Relaxed structures: CaCuO2

Films of CaCuO2 with (110) faces were cut to different thicknesses. Each has the bulk's composition, and bare surfaces. Indices refer to the conventional cell of the ordered crystal (Cmmm). The in-plane lattice was held at the bulk's, and all atoms relaxed.

CaCuO2 (Cmmm), relaxed in r2SCAN+D3(BJ)-ATM:
{"group": "Cmmm", "cell": {"a": 6.681, "b": 9.206, "c": 3.092}, "sites": [["Ca", "4e", 0.25, 0.25, 0], ["Cu", "2c", 0, 0.5, 0.5], ["Cu", "2d", 0, 0, 0.5], ["O", "4g", 0.1811, 0, 0], ["O", "4j", 0, 0.2979, 0.5]]}

The (110) surface of CaCuO2 (Cmmm), 8.1 Å film, relaxed in r2SCAN:
12
Lattice="3.1008 0 0 0 5.7074 0 0 0 20.5718" pbc="T T F"
O 1.55 3.458 6.697
Ca 0 4.766 7.498
Cu 1.55 2.02 7.692
O 1.55 0.45 8.638
O 0 3.229 9.323
Ca 0 1.078 10.286
Cu 1.55 3.931 10.286
O 0 4.634 11.248
O 1.55 1.705 11.933
Cu 1.55 0.135 12.88
Ca 0 3.097 13.074
O 1.55 4.405 13.875

The (110) surface of CaCuO2 (Cmmm), 8.1 Å film, relaxed in PBEsol:
12
Lattice="3.0954 0 0 0 5.6766 0 0 0 20.5718" pbc="T T F"
O 1.548 3.435 6.705
Ca 0 4.722 7.524
Cu 1.548 1.998 7.698
O 1.548 0.44 8.644
O 0 3.213 9.336
Ca 0 1.072 10.286
Cu 1.548 3.91 10.286
O 0 4.607 11.236
O 1.548 1.704 11.928
Cu 1.548 0.146 12.874
Ca 0 3.098 13.048
O 1.548 4.386 13.867

The (110) surface of CaCuO2 (Cmmm), 8.1 Å film, relaxed in r2SCAN+D3(BJ)-ATM:
12
Lattice="3.0921 0 0 0 5.687 0 0 0 20.5718" pbc="T T F"
O 1.546 3.445 6.696
Ca 0 4.754 7.499
Cu 1.546 2.015 7.701
O 1.546 0.445 8.646
O 0 3.218 9.32
Ca 0 1.074 10.286
Cu 1.546 3.917 10.286
O 0 4.617 11.252
O 1.546 1.703 11.926
Cu 1.546 0.133 12.871
Ca 0 3.081 13.072
O 1.546 4.39 13.876

The (110) surface of CaCuO2 (Cmmm), 13.5 Å film, relaxed in r2SCAN:
20
Lattice="3.1008 0 0 0 5.7074 0 0 0 25.9664" pbc="T T F"
O 1.55 3.475 6.689
Ca 0 4.791 7.468
Cu 1.55 2.062 7.722
O 1.55 0.455 8.618
O 0 3.204 9.276
Ca 0 1.04 10.276
Cu 1.55 3.91 10.258
O 0 4.612 11.229
O 1.55 1.691 11.881
Cu 1.55 0.19 12.983
Ca 0 3.043 12.983
O 1.55 4.396 14.086
O 0 1.475 14.738
Cu 1.55 2.177 15.709
Ca 0 5.047 15.69
O 0 2.883 16.691
O 1.55 5.632 17.348
Cu 1.55 4.025 18.244
Ca 0 1.296 18.498
O 1.55 2.612 19.277

The (110) surface of CaCuO2 (Cmmm), 13.5 Å film, relaxed in PBEsol:
20
Lattice="3.0954 0 0 0 5.6766 0 0 0 25.9664" pbc="T T F"
O 1.548 3.444 6.717
Ca 0 4.725 7.548
Cu 1.548 2.002 7.692
O 1.548 0.45 8.638
O 0 3.292 9.412
Ca 0 1.106 10.271
Cu 1.548 3.987 10.362
O 0 4.694 11.335
O 1.548 1.699 11.884
Cu 1.548 0.189 12.983
Ca 0 3.027 12.983
O 1.548 4.355 14.083
O 0 1.36 14.631
Cu 1.548 2.067 15.605
Ca 0 4.948 15.695
O 0 2.762 16.554
O 1.548 5.604 17.329
Cu 1.548 4.052 18.274
Ca 0 1.329 18.419
O 1.548 2.611 19.25

The (110) surface of CaCuO2 (Cmmm), 13.5 Å film, relaxed in r2SCAN+D3(BJ)-ATM:
20
Lattice="3.0921 0 0 0 5.687 0 0 0 25.9664" pbc="T T F"
O 1.546 3.461 6.698
Ca 0 4.776 7.485
Cu 1.546 2.05 7.732
O 1.546 0.451 8.636
O 0 3.211 9.299
Ca 0 1.049 10.282
Cu 1.546 3.916 10.28
O 0 4.617 11.255
O 1.546 1.692 11.882
Cu 1.546 0.189 12.983
Ca 0 3.033 12.983
O 1.546 4.373 14.084
O 0 1.448 14.711
Cu 1.546 2.15 15.687
Ca 0 5.016 15.684
O 0 2.854 16.667
O 1.546 5.614 17.331
Cu 1.546 4.015 18.235
Ca 0 1.289 18.482
O 1.546 2.604 19.268

The (110) surface of CaCuO2 (Cmmm), 18.9 Å film, relaxed in r2SCAN:
28
Lattice="3.1008 0 0 0 5.7074 0 0 0 31.361" pbc="T T F"
O 1.55 3.477 6.674
Ca 0 4.797 7.443
Cu 1.55 2.073 7.724
O 1.55 0.452 8.603
O 0 3.17 9.224
Cu 1.55 3.882 10.211
Ca 0 1.016 10.27
O 0 4.582 11.176
O 1.55 1.688 11.869
Cu 1.55 0.215 13.007
Ca 0 3.055 12.951
O 1.55 4.391 14.065
O 0 1.451 14.696
Cu 1.55 2.155 15.681
Ca 0 5.009 15.681
O 0 2.86 16.665
O 1.55 5.627 17.296
Ca 0 1.256 18.41
Cu 1.55 4.096 18.354
O 1.55 2.623 19.492
O 0 5.437 20.185
Cu 1.55 0.429 21.15
Ca 0 3.295 21.091
O 0 1.141 22.137
O 1.55 3.859 22.758
Cu 1.55 2.238 23.637
Ca 0 5.221 23.918
O 1.55 0.834 24.687

The (110) surface of CaCuO2 (Cmmm), 18.9 Å film, relaxed in PBEsol:
28
Lattice="3.0954 0 0 0 5.6766 0 0 0 31.361" pbc="T T F"
O 1.548 3.449 6.713
Ca 0 4.739 7.529
Cu 1.548 2.023 7.718
O 1.548 0.448 8.637
O 0 3.235 9.353
Ca 0 1.066 10.284
Cu 1.548 3.931 10.314
O 0 4.633 11.278
O 1.548 1.69 11.885
Cu 1.548 0.193 12.988
Ca 0 3.026 12.985
O 1.548 4.363 14.073
O 0 1.442 14.71
Cu 1.548 2.144 15.681
Ca 0 4.982 15.681
O 0 2.846 16.651
O 1.548 5.601 17.288
Ca 0 1.262 18.376
Cu 1.548 4.094 18.373
O 1.548 2.598 19.476
O 0 5.332 20.083
Cu 1.548 0.357 21.047
Ca 0 3.222 21.077
O 0 1.052 22.008
O 1.548 3.84 22.724
Cu 1.548 2.265 23.643
Ca 0 5.226 23.832
O 1.548 0.839 24.648

The (110) surface of CaCuO2 (Cmmm), 18.9 Å film, relaxed in r2SCAN+D3(BJ)-ATM:
28
Lattice="3.0921 0 0 0 5.687 0 0 0 31.361" pbc="T T F"
O 1.546 3.459 6.692
Ca 0 4.778 7.468
Cu 1.546 2.059 7.745
O 1.546 0.444 8.63
O 0 3.168 9.254
Cu 1.546 3.879 10.241
Ca 0 1.019 10.286
O 0 4.578 11.209
O 1.546 1.685 11.88
Cu 1.546 0.209 13.011
Ca 0 3.04 12.964
O 1.546 4.369 14.073
O 0 1.441 14.696
Cu 1.546 2.148 15.681
Ca 0 4.991 15.681
O 0 2.855 16.665
O 1.546 5.614 17.288
Cu 1.546 4.087 18.35
Ca 0 1.256 18.397
O 1.546 2.611 19.481
O 0 5.404 20.152
Cu 1.546 0.417 21.12
Ca 0 3.277 21.075
O 0 1.127 22.107
O 1.546 3.851 22.731
Cu 1.546 2.236 23.616
Ca 0 5.204 23.893
O 1.546 0.837 24.669
